Relaxed structures: YCuIn5

In YCuIn5, every Cu atom was replaced by Zn, Ag or Au. Each began in the structure of YCuIn5, and the atoms and the lattice relaxed within its symmetry.

YCuIn5 (P4/mmm), relaxed in vdW-DF3-opt2 (Quantum ESPRESSO):
{"group": "P4/mmm", "cell": {"a": 4.608, "c": 7.595}, "sites": [["Cu", "1b", 0, 0, 0.5], ["In", "1c", 0.5, 0.5, 0], ["In", "4i", 0, 0.5, 0.3005], ["Y", "1a", 0, 0, 0]]}

YCuIn5 (P4/mmm), relaxed in optB88-vdW (VASP):
{"group": "P4/mmm", "cell": {"a": 4.692, "c": 7.554}, "sites": [["Cu", "1b", 0, 0, 0.5], ["In", "1c", 0.5, 0.5, 0], ["In", "4i", 0, 0.5, 0.2995], ["Y", "1a", 0, 0, 0]]}

YCuIn5 (P4/mmm), relaxed in HSE06 (our DFT code):
{"group": "P4/mmm", "cell": {"a": 4.656, "c": 7.545}, "sites": [["Cu", "1b", 0, 0, 0.5], ["In", "1c", 0.5, 0.5, 0], ["In", "4i", 0, 0.5, 0.3004], ["Y", "1a", 0, 0, 0]]}

YCuIn5 (P4/mmm), relaxed in LDA (SIESTA):
{"group": "P4/mmm", "cell": {"a": 4.577, "c": 7.295}, "sites": [["Cu", "1b", 0, 0, 0.5], ["In", "1c", 0.5, 0.5, 0], ["In", "4i", 0, 0.5, 0.2992], ["Y", "1a", 0, 0, 0]]}

YZnIn5 (P4/mmm), relaxed in PBEsol (our DFT code):
{"group": "P4/mmm", "cell": {"a": 4.655, "c": 7.628}, "sites": [["In", "1c", 0.5, 0.5, 0], ["In", "4i", 0, 0.5, 0.2954], ["Y", "1a", 0, 0, 0], ["Zn", "1b", 0, 0, 0.5]]}

YZnIn5 (P4/mmm), relaxed in optB88-vdW (VASP):
{"group": "P4/mmm", "cell": {"a": 4.769, "c": 7.701}, "sites": [["In", "1c", 0.5, 0.5, 0], ["In", "4i", 0, 0.5, 0.294], ["Y", "1a", 0, 0, 0], ["Zn", "1b", 0, 0, 0.5]]}

YZnIn5 (P4/mmm), relaxed in r2SCAN+SOC (our DFT code):
{"group": "P4/mmm", "cell": {"a": 4.71, "c": 7.651}, "sites": [["In", "1c", 0.5, 0.5, 0], ["In", "4i", 0, 0.5, 0.296], ["Y", "1a", 0, 0, 0], ["Zn", "1b", 0, 0, 0.5]]}

YZnIn5 (P4/mmm), relaxed in HSE06 (our DFT code):
{"group": "P4/mmm", "cell": {"a": 4.809, "c": 7.447}, "sites": [["In", "1c", 0.5, 0.5, 0], ["In", "4i", 0, 0.5, 0.2948], ["Y", "1a", 0, 0, 0], ["Zn", "1b", 0, 0, 0.5]]}

YZnIn5 (P4/mmm), relaxed in LDA (SIESTA):
{"group": "P4/mmm", "cell": {"a": 4.611, "c": 7.499}, "sites": [["In", "1c", 0.5, 0.5, 0], ["In", "4i", 0, 0.5, 0.295], ["Y", "1a", 0, 0, 0], ["Zn", "1b", 0, 0, 0.5]]}

YAgIn5 (P4/mmm), relaxed in optB88-vdW (VASP):
{"group": "P4/mmm", "cell": {"a": 4.849, "c": 7.498}, "sites": [["Ag", "1b", 0, 0, 0.5], ["In", "1c", 0.5, 0.5, 0], ["In", "4i", 0, 0.5, 0.2893], ["Y", "1a", 0, 0, 0]]}

YAgIn5 (P4/mmm), relaxed in LDA (SIESTA):
{"group": "P4/mmm", "cell": {"a": 4.716, "c": 7.285}, "sites": [["Ag", "1b", 0, 0, 0.5], ["In", "1c", 0.5, 0.5, 0], ["In", "4i", 0, 0.5, 0.2899], ["Y", "1a", 0, 0, 0]]}

YAuIn5 (P4/mmm), relaxed in PBEsol (our DFT code):
{"group": "P4/mmm", "cell": {"a": 4.729, "c": 7.438}, "sites": [["Au", "1b", 0, 0, 0.5], ["In", "1c", 0.5, 0.5, 0], ["In", "4i", 0, 0.5, 0.2898], ["Y", "1a", 0, 0, 0]]}

YAuIn5 (P4/mmm), relaxed in vdW-DF3-opt2 (Quantum ESPRESSO):
{"group": "P4/mmm", "cell": {"a": 4.775, "c": 7.501}, "sites": [["Au", "1b", 0, 0, 0.5], ["In", "1c", 0.5, 0.5, 0], ["In", "4i", 0, 0.5, 0.2894], ["Y", "1a", 0, 0, 0]]}

YAuIn5 (P4/mmm), relaxed in optB88-vdW (VASP):
{"group": "P4/mmm", "cell": {"a": 4.821, "c": 7.555}, "sites": [["Au", "1b", 0, 0, 0.5], ["In", "1c", 0.5, 0.5, 0], ["In", "4i", 0, 0.5, 0.2889], ["Y", "1a", 0, 0, 0]]}

YAuIn5 (P4/mmm), relaxed in r2SCAN+SOC (our DFT code):
{"group": "P4/mmm", "cell": {"a": 4.763, "c": 7.494}, "sites": [["Au", "1b", 0, 0, 0.5], ["In", "1c", 0.5, 0.5, 0], ["In", "4i", 0, 0.5, 0.2912], ["Y", "1a", 0, 0, 0]]}

YAuIn5 (P4/mmm), relaxed in HSE06 (our DFT code):
{"group": "P4/mmm", "cell": {"a": 4.769, "c": 7.54}, "sites": [["Au", "1b", 0, 0, 0.5], ["In", "1c", 0.5, 0.5, 0], ["In", "4i", 0, 0.5, 0.2914], ["Y", "1a", 0, 0, 0]]}

YAuIn5 (P4/mmm), relaxed in LDA (SIESTA):
{"group": "P4/mmm", "cell": {"a": 4.696, "c": 7.339}, "sites": [["Au", "1b", 0, 0, 0.5], ["In", "1c", 0.5, 0.5, 0], ["In", "4i", 0, 0.5, 0.2884], ["Y", "1a", 0, 0, 0]]}
